Relaxed structures: Hf3SnO8

In Hf3SnO8 at 6 GPa, every Sn atom was replaced by V, Zr or Nb. Each began in the structure of Hf3SnO8, and the atoms and the lattice relaxed at 6 GPa within its symmetry.

Hf3VO8 (P-4m2), at 6 GPa, spin-polarized, relaxed in r2SCAN (VASP):
{"group": "P-4m2", "cell": {"a": 3.485, "c": 10.117}, "sites": [["Hf", "1d", 0, 0, 0.5], ["Hf", "2f", 0.5, 0.5, 0.2449], ["O", "2g", 0, 0.5, 0.0908], ["O", "2g", 0, 0.5, 0.3474], ["O", "2g", 0, 0.5, 0.6023], ["O", "2g", 0, 0.5, 0.8562], ["V", "1a", 0, 0, 0]]}

Hf3VO8 (P-4m2), at 6 GPa, spin-polarized, relaxed in PBEsol (VASP):
{"group": "P-4m2", "cell": {"a": 3.476, "c": 10.016}, "sites": [["Hf", "1d", 0, 0, 0.5], ["Hf", "2f", 0.5, 0.5, 0.2443], ["O", "2g", 0, 0.5, 0.0931], ["O", "2g", 0, 0.5, 0.3499], ["O", "2g", 0, 0.5, 0.6054], ["O", "2g", 0, 0.5, 0.8598], ["V", "1a", 0, 0, 0]]}

Hf3ZrO8 (P-4m2), at 6 GPa, relaxed in r2SCAN (VASP):
{"group": "P-4m2", "cell": {"a": 3.545, "c": 10.231}, "sites": [["Hf", "1d", 0, 0, 0.5], ["Hf", "2f", 0.5, 0.5, 0.251], ["O", "2g", 0, 0.5, 0.1036], ["O", "2g", 0, 0.5, 0.3521], ["O", "2g", 0, 0.5, 0.6011], ["O", "2g", 0, 0.5, 0.8501], ["Zr", "1a", 0, 0, 0]]}

Hf3ZrO8 (P-4m2), at 6 GPa, relaxed in PBEsol (VASP):
{"group": "P-4m2", "cell": {"a": 3.534, "c": 10.149}, "sites": [["Hf", "1d", 0, 0, 0.5], ["Hf", "2f", 0.5, 0.5, 0.2508], ["O", "2g", 0, 0.5, 0.106], ["O", "2g", 0, 0.5, 0.3548], ["O", "2g", 0, 0.5, 0.604], ["O", "2g", 0, 0.5, 0.853], ["Zr", "1a", 0, 0, 0]]}

Hf3NbO8 (P-4m2), at 6 GPa, relaxed in r2SCAN (VASP):
{"group": "P-4m2", "cell": {"a": 3.533, "c": 10.133}, "sites": [["Hf", "1d", 0, 0, 0.5], ["Hf", "2f", 0.5, 0.5, 0.2482], ["Nb", "1a", 0, 0, 0], ["O", "2g", 0, 0.5, 0.099], ["O", "2g", 0, 0.5, 0.3505], ["O", "2g", 0, 0.5, 0.6023], ["O", "2g", 0, 0.5, 0.8541]]}

Hf3NbO8 (P-4m2), at 6 GPa, relaxed in PBEsol (VASP):
{"group": "P-4m2", "cell": {"a": 3.523, "c": 10.038}, "sites": [["Hf", "1d", 0, 0, 0.5], ["Hf", "2f", 0.5, 0.5, 0.2479], ["Nb", "1a", 0, 0, 0], ["O", "2g", 0, 0.5, 0.1017], ["O", "2g", 0, 0.5, 0.3535], ["O", "2g", 0, 0.5, 0.6057], ["O", "2g", 0, 0.5, 0.8579]]}
